Relaxed structures: MgHg2Zn3S6

In MgHg2Zn3S6, one Zn atom in 6 (site 3 of 3) was replaced by Cu, Ga or Cd. All runs used one cell of 24 atoms, in which the atoms and the lattice relaxed.

Cu substituting for Zn (site 3 of 3) in MgHg2Zn3S6 (Cm), 1 in 6, spin-polarized, relaxed in PBE:
24
Lattice="-0.0133 3.9511 -6.5625 0.0094 3.9538 6.5642 10.3871 1.9711 0.0184" pbc="T T T"
S 2.458 3.95 -5.558
Cu 2.302 3.951 -3.262
Mg 9.257 3.953 -3.27
Hg 5.751 5.891 -3.293
S 1.238 2.003 -2.613
S 1.23 5.898 -2.614
S 4.399 3.947 -2.329
S 8.15 5.924 -2.349
Hg 1.168 1.941 -0.064
Hg 1.165 5.963 -0.066
Zn 8.04 1.972 0.007
Zn 4.627 3.949 0.018
Zn 8.04 5.926 0.007
Zn 4.607 7.899 0.035
S 5.77 1.972 0.698
S 5.77 5.925 0.702
S 9.086 3.949 0.819
S 9.084 7.902 0.822
S 2.463 3.952 0.947
Mg 9.262 3.949 3.291
Zn 2.327 3.951 3.301
Hg 5.763 5.961 3.276
S 4.472 3.948 4.243
S 8.166 5.929 4.213

Ga substituting for Zn (site 3 of 3) in MgHg2Zn3S6 (Cm), 1 in 6, relaxed in PBE:
24
Lattice="0.0033 3.9918 -6.6048 -0.0058 3.9938 6.6059 10.5049 1.9931 -0.0069" pbc="T T T"
S 2.534 3.994 -5.65
Hg 5.864 6.032 -3.371
Ga 2.384 3.991 -3.315
Mg 9.346 4.002 -3.317
S 1.252 2.021 -2.631
S 1.255 5.963 -2.631
S 4.515 3.984 -2.389
S 8.266 5.983 -2.375
Hg 1.086 2.03 0.04
Zn 8.107 1.996 -0.015
Zn 4.664 3.993 0.002
Hg 1.08 5.968 0.038
Zn 8.096 5.981 -0.012
Zn 4.718 7.983 0.026
S 5.828 2.007 0.653
S 5.824 5.975 0.658
S 9.113 3.989 0.827
S 9.104 7.981 0.821
S 2.517 3.998 0.939
Hg 5.898 5.935 3.244
Zn 2.408 3.995 3.285
Mg 9.345 3.978 3.297
S 8.306 5.989 4.232
S 4.523 3.993 4.271

Cd substituting for Zn (site 3 of 3) in MgHg2Zn3S6 (Cm), 1 in 6, relaxed in PBE:
24
Lattice="-0.0036 4.0215 -6.6046 0.0039 4.0217 6.6048 10.4733 2.0112 0.006" pbc="T T T"
S 2.509 4.022 -5.803
Cd 2.352 4.023 -3.271
Mg 9.274 4 -3.293
Hg 5.867 6.042 -3.337
S 1.144 1.901 -2.583
S 1.146 6.143 -2.578
S 8.265 6.039 -2.371
S 4.67 4.027 -2.286
Hg 1.125 2.02 0.001
Zn 8.095 2.01 -0.003
Hg 1.124 6.024 0.006
Zn 8.1 6.034 -0.009
Zn 4.7 8.046 -0.043
Zn 4.701 4.019 0.06
S 5.824 1.997 0.697
S 5.824 6.047 0.683
S 9.125 4.024 0.819
S 9.127 8.041 0.825
S 2.496 4.021 0.939
Hg 5.833 6.024 3.25
Zn 2.349 4.02 3.316
Mg 9.289 4.043 3.304
S 4.529 4.017 4.206
S 8.213 6.025 4.241
